Orthorhombic BaSr3Ti4O12 from first principles

BaSr3Ti4O12 was modelled from SrZrO3 (Cmcm) by replacing 25% of the Sr by Ba in an ordered pattern, then replacing Zr by Ti.

How was it computed?
r2SCAN: meta-GGA DFT (VASP), gave the structure
HSE06: hybrid DFT (Quantum ESPRESSO), at the r2SCAN geometry
PBEsol: plane-wave DFT (Quantum ESPRESSO), relaxed for itself

Computing times, on virtual CPUs of a shared Intel Xeon server
Method | k-points | One run
r2SCAN (VASP) | 3×3×3 | not given
r2SCAN (GPAW) | 3×3×3 | not given
PBEsol (Quantum ESPRESSO) | 3×3×3 | 2.7 min on 4 CPUs
LAK (VASP) | 3×3×3 | not given
HSE06 (Quantum ESPRESSO) | 2×2×1 | 3.8 min on 16 CPUs
One run is the wall time to compute the 20-atom cell from scratch, at fixed geometry with those k-points, plus any analysis of its bands, orbitals and charges, which differs between methods.

Where are the atoms?
The crystal is orthorhombic, Amm2 (No. 38), with a = 7.858 Å, b = 7.862 Å, c = 7.916 Å. Its sites are O 8f (0.254, 0.253, 0.005), 4c (0.255, 0, 0.753), 4c (0.253, 0, 0.255), 4d (0, 0.250, 0.253), 4e (1/2, 0.249, 0.254); Ba 2a (0, 0, 0.998); Sr 2b (1/2, 0, 0.995), 2a (0, 0, 0.494), 2b (1/2, 0, 0.494); Ti 8f (0.252, 0.250, 0.243).

What does the calculation predict?
Property | Method and value
Band gap (eV) | r2SCAN gives 2.26, HSE06 gives 3.23, PBEsol gives 1.86
Formation energy (eV/atom) | r2SCAN gives −3.482, PBEsol gives −3.259
Volume per atom (Å³) | r2SCAN gives 12.23, PBEsol gives 12.05
Harmonic-mean electron mass (m_e) | r2SCAN gives 0.629, PBEsol gives 0.567

In r2SCAN the gap is direct; the valence edge is mainly O p; the conduction edge is mainly Ti d.

What has been measured?
The measured smallest direct gap is 3.63 eV (Lahiry, 2023; on samples of about this composition whose sites are disordered), while r2SCAN gives 2.26 eV. The measured band gap is 3.4 eV (Faridawati et al., 2021; on samples of about this composition whose sites are disordered), while HSE06 gives 3.23 eV.

What is known of its stability?
At 0 K, the machine-learned potential MACE-MPA-0 finds it unstable, with imaginary vibration at the zone centre (down to 92i cm⁻¹).